Relaxed structures: GaAlP2

In GaAlP2 at 3 GPa, every P atom was replaced by N, As or Sb. Each began in the structure of GaAlP2, and the atoms and the lattice relaxed at 3 GPa within its symmetry.

GaAlAs2 (R3m), at 3 GPa, relaxed in PBEsol (VASP):
{"group": "R3m", "cell": {"a": 3.961, "c": 19.396}, "sites": [["Al", "3a", 0, 0, 0.4998], ["As", "3a", 0, 0, 0.1251], ["As", "3a", 0, 0, 0.625], ["Ga", "3a", 0, 0, 0.0001]]}

GaAlSb2 (R3m), at 3 GPa, relaxed in PBEsol (VASP):
{"group": "R3m", "cell": {"a": 4.272, "c": 20.922}, "sites": [["Al", "3a", 0, 0, 0.4999], ["Ga", "3a", 0, 0, 0], ["Sb", "3a", 0, 0, 0.1246], ["Sb", "3a", 0, 0, 0.6255]]}
